Relaxed structures: MoIr3

In MoIr3, one Ir atom in 18 was replaced by Si or Cr. All runs used one cell of 24 atoms, in which the atoms and the lattice relaxed.

Si substituting for Ir in MoIr3 (P63/mmc), 1 in 18, relaxed in r2SCAN:
24
Lattice="2.745 -4.7633 -4.386 -5.4924 0 -4.3875 2.745 4.7633 -4.386" pbc="T T T"
Ir -0.024 -1.576 -9.853
Ir -1.371 0.791 -9.87
Ir 1.368 0.814 -9.863
Ir -2.747 -3.196 -7.677
Mo -0.002 -3.176 -7.686
Ir 1.361 -0.832 -7.651
Ir 4.117 -0.792 -7.683
Mo -2.747 1.586 -7.677
Ir -0.005 1.573 -7.678
Mo 2.745 1.587 -7.666
Ir -1.373 3.971 -7.67
Ir -1.373 -0.83 -7.646
Ir 1.375 -3.949 -5.489
Mo -2.757 -1.623 -5.479
Mo 2.755 -1.623 -5.487
Si -0.001 -1.404 -5.483
Ir -4.123 0.791 -5.484
Ir -1.374 0.804 -5.478
Ir 1.372 0.804 -5.488
Mo -0.001 3.18 -5.483
Ir 2.767 3.187 -5.499
Ir -1.363 -0.832 -3.316
Ir 1.371 -0.83 -3.32
Ir 0.003 1.573 -3.288

Si substituting for Ir in MoIr3 (P63/mmc), 1 in 18, relaxed in PBEsol:
24
Lattice="2.7344 -4.7427 -4.3695 -5.4711 0 -4.371 2.7344 4.7427 -4.3695" pbc="T T T"
Ir -0.022 -1.572 -9.818
Ir -1.364 0.789 -9.833
Ir 1.364 0.811 -9.827
Mo -0.001 -3.162 -7.659
Ir 4.101 -0.788 -7.653
Ir -2.737 -3.178 -7.648
Ir -1.368 -0.823 -7.624
Ir 1.357 -0.823 -7.628
Mo -2.737 1.579 -7.648
Ir -0.004 1.568 -7.648
Mo 2.734 1.581 -7.636
Ir -1.369 3.955 -7.642
Ir 1.369 -3.932 -5.468
Mo -2.746 -1.61 -5.458
Mo 2.744 -1.61 -5.467
Si -0.001 -1.433 -5.463
Ir -4.109 0.789 -5.463
Ir -1.368 0.799 -5.458
Ir 1.366 0.799 -5.467
Mo -0.001 3.167 -5.463
Ir 2.754 3.171 -5.477
Ir -1.359 -0.823 -3.297
Ir 1.366 -0.823 -3.301
Ir 0.002 1.568 -3.277

Si substituting for Ir in MoIr3 (P63/mmc), 1 in 18, relaxed in r2SCAN+rVV10:
24
Lattice="2.738 -4.7492 -4.3761 -5.478 0 -4.3773 2.738 4.7492 -4.3761" pbc="T T T"
Ir -0.023 -1.571 -9.832
Ir -1.366 0.788 -9.847
Ir 1.365 0.813 -9.841
Ir -2.74 -3.186 -7.659
Mo -0.002 -3.167 -7.669
Ir 4.107 -0.789 -7.665
Mo -2.74 1.581 -7.659
Ir -0.004 1.569 -7.66
Ir -1.37 3.96 -7.652
Ir -1.368 -0.826 -7.63
Ir 1.357 -0.827 -7.635
Mo 2.738 1.582 -7.648
Ir 1.371 -3.936 -5.476
Mo -2.75 -1.615 -5.466
Mo 2.748 -1.615 -5.475
Si -0.001 -1.413 -5.471
Ir -4.113 0.788 -5.471
Ir -1.369 0.8 -5.466
Ir 1.368 0.8 -5.476
Mo -0.001 3.171 -5.471
Ir 2.759 3.178 -5.486
Ir -1.359 -0.827 -3.306
Ir 1.367 -0.826 -3.311
Ir 0.003 1.569 -3.281

Si substituting for Ir in MoIr3 (P63/mmc), 1 in 18, relaxed in HSE06:
24
Lattice="2.7307 -4.7378 -4.3614 -5.4653 0 -4.3639 2.7307 4.7378 -4.3614" pbc="T T T"
Ir -0.029 -1.568 -9.796
Ir -1.363 0.787 -9.813
Ir 1.358 0.81 -9.806
Ir -2.734 -3.18 -7.635
Mo -0.002 -3.161 -7.647
Ir -1.368 -0.83 -7.602
Ir 1.355 -0.832 -7.605
Ir 4.094 -0.786 -7.642
Mo -2.734 1.578 -7.635
Ir -0.004 1.568 -7.638
Mo 2.73 1.577 -7.62
Ir -1.366 3.952 -7.625
Ir 1.369 -3.928 -5.461
Mo 2.744 -1.618 -5.456
Si -0.002 -1.383 -5.453
Ir -4.105 0.787 -5.456
Ir 1.367 0.801 -5.457
Mo -0.002 3.166 -5.453
Ir 2.757 3.17 -5.471
Mo -2.747 -1.618 -5.449
Ir -1.37 0.801 -5.449
Ir -1.358 -0.832 -3.301
Ir 1.365 -0.83 -3.304
Ir 0.001 1.568 -3.267

Cr substituting for Ir in MoIr3 (P63/mmc), 1 in 18, relaxed in r2SCAN:
24
Lattice="2.7391 -4.7648 -4.3768 -5.4777 0 -4.3765 2.7391 4.7648 -4.3768" pbc="T T T"
Ir -0.01 -1.585 -9.839
Ir -1.365 0.796 -9.846
Ir 1.374 0.809 -9.848
Ir -2.739 -3.182 -7.659
Ir 4.109 -0.788 -7.661
Mo -2.739 1.59 -7.659
Ir 0 1.581 -7.655
Mo 2.74 1.619 -7.705
Ir -1.369 3.977 -7.657
Mo 0 -3.145 -7.614
Ir -1.357 -0.804 -7.636
Ir 1.355 -0.808 -7.638
Ir 1.366 -3.956 -5.47
Mo -2.693 -1.594 -5.473
Cr 0 -1.601 -5.471
Mo 2.694 -1.594 -5.469
Ir -4.113 0.796 -5.473
Ir -1.361 0.783 -5.473
Ir 1.362 0.783 -5.469
Mo 0 3.175 -5.471
Ir 2.749 3.18 -5.48
Ir -1.355 -0.808 -3.303
Ir 1.358 -0.804 -3.305
Ir 0.001 1.581 -3.287

Cr substituting for Ir in MoIr3 (P63/mmc), 1 in 18, relaxed in PBEsol:
24
Lattice="2.7277 -4.7438 -4.3601 -5.4552 0 -4.3599 2.7277 4.7438 -4.3601" pbc="T T T"
Ir -0.008 -1.579 -9.801
Ir -1.36 0.792 -9.808
Ir 1.37 0.807 -9.81
Mo 2.728 1.608 -7.669
Ir -2.727 -3.167 -7.63
Mo 0 -3.136 -7.591
Ir -1.351 -0.8 -7.607
Ir 1.349 -0.803 -7.609
Ir 4.092 -0.785 -7.632
Mo -2.727 1.582 -7.63
Ir 0 1.575 -7.626
Ir -1.364 3.959 -7.628
Ir 1.358 -3.937 -5.45
Mo -2.686 -1.585 -5.452
Cr 0 -1.591 -5.45
Ir -4.095 0.792 -5.452
Ir -1.356 0.778 -5.451
Mo 0 3.162 -5.45
Ir 2.736 3.165 -5.459
Mo 2.686 -1.585 -5.448
Ir 1.356 0.778 -5.449
Ir -1.349 -0.803 -3.291
Ir 1.351 -0.8 -3.293
Ir 0.001 1.575 -3.274

Cr substituting for Ir in MoIr3 (P63/mmc), 1 in 18, relaxed in r2SCAN+rVV10:
24
Lattice="2.7316 -4.7516 -4.3664 -5.4628 0 -4.3661 2.7316 4.7516 -4.3664" pbc="T T T"
Ir -0.01 -1.581 -9.815
Ir -1.361 0.793 -9.822
Ir 1.369 0.806 -9.825
Mo 2.732 1.614 -7.686
Ir -2.731 -3.173 -7.641
Mo 0 -3.138 -7.596
Ir -1.354 -0.801 -7.619
Ir 1.351 -0.805 -7.621
Ir 4.098 -0.786 -7.643
Mo -2.731 1.585 -7.641
Ir 0 1.577 -7.637
Ir -1.366 3.966 -7.639
Ir 1.362 -3.946 -5.457
Mo -2.687 -1.589 -5.46
Cr 0 -1.596 -5.458
Mo 2.687 -1.589 -5.456
Ir -4.102 0.793 -5.459
Ir -1.357 0.781 -5.459
Ir 1.357 0.781 -5.456
Mo 0 3.166 -5.458
Ir 2.742 3.171 -5.467
Ir -1.351 -0.805 -3.295
Ir 1.354 -0.801 -3.297
Ir 0.001 1.577 -3.279

Cr substituting for Ir in MoIr3 (P63/mmc), 1 in 18, relaxed in HSE06:
24
Lattice="2.7242 -4.7401 -4.3515 -5.4478 0 -4.3511 2.7242 4.7401 -4.3515" pbc="T T T"
Ir -0.014 -1.578 -9.781
Ir -1.356 0.794 -9.79
Ir 1.362 0.801 -9.793
Mo 2.724 1.618 -7.669
Ir -2.724 -3.167 -7.615
Mo 0.001 -3.122 -7.56
Ir -1.353 -0.802 -7.595
Ir 1.35 -0.808 -7.597
Ir 4.086 -0.784 -7.618
Mo -2.724 1.583 -7.615
Ir 0 1.573 -7.612
Ir -1.361 3.956 -7.612
Ir 1.362 -3.939 -5.437
Mo -2.672 -1.588 -5.442
Cr 0 -1.596 -5.439
Mo 2.672 -1.588 -5.437
Ir -4.091 0.794 -5.44
Ir -1.357 0.784 -5.441
Ir 1.357 0.784 -5.437
Mo 0 3.159 -5.439
Ir 2.739 3.162 -5.449
Ir -1.349 -0.808 -3.281
Ir 1.353 -0.802 -3.283
Ir 0 1.573 -3.266
